Relaxed structures: SrMn2P2

In SrMn2P2, every Sr atom was replaced by Ca, Ba or Eu. Each began in the structure of SrMn2P2, and the atoms and the lattice relaxed within its symmetry.

SrMn2P2 (P-3m1), spin-polarized, relaxed in LDA (GPAW) (doubtful):
{"group": "P-3m1", "cell": {"a": 3.723, "c": 6.978}, "sites": [["Mn", "2d", "1/3", "2/3", 0.6138], ["P", "2d", "1/3", "2/3", 0.3], ["Sr", "1a", 0, 0, 0]]}

SrMn2P2 (P-3m1), spin-polarized, relaxed in r2SCAN+rVV10 (VASP) (doubtful):
{"group": "P-3m1", "cell": {"a": 4.197, "c": 7.157}, "sites": [["Mn", "2d", "1/3", "2/3", 0.6287], ["P", "2d", "1/3", "2/3", 0.2717], ["Sr", "1a", 0, 0, 0]]}

BaMn2P2 (P-3m1), spin-polarized, relaxed in PBEsol (VASP):
{"group": "P-3m1", "cell": {"a": 3.765, "c": 7.528}, "sites": [["Ba", "1a", 0, 0, 0], ["Mn", "2d", "1/3", "2/3", 0.6034], ["P", "2d", "1/3", "2/3", 0.3067]]}

BaMn2P2 (P-3m1), spin-polarized, relaxed in LDA (GPAW):
{"group": "P-3m1", "cell": {"a": 3.713, "c": 7.514}, "sites": [["Ba", "1a", 0, 0, 0], ["Mn", "2d", "1/3", "2/3", 0.6031], ["P", "2d", "1/3", "2/3", 0.3098]]}

EuMn2P2 (P-3m1), spin-polarized, relaxed in PBEsol (VASP):
{"group": "P-3m1", "cell": {"a": 3.746, "c": 6.723}, "sites": [["Eu", "1a", 0, 0, 0], ["Mn", "2d", "1/3", "2/3", 0.6155], ["P", "2d", "1/3", "2/3", 0.2819]]}

CaMn2P2 (P-3m1), held on the lattice of SrMn2P2, spin-polarized, relaxed in PBEsol (VASP):
{"group": "P-3m1", "cell": {"a": 3.772, "c": 7.054}, "sites": [["Ca", "1a", 0, 0, 0], ["Mn", "2d", "1/3", "2/3", 0.6116], ["P", "2d", "1/3", "2/3", 0.2896]]}
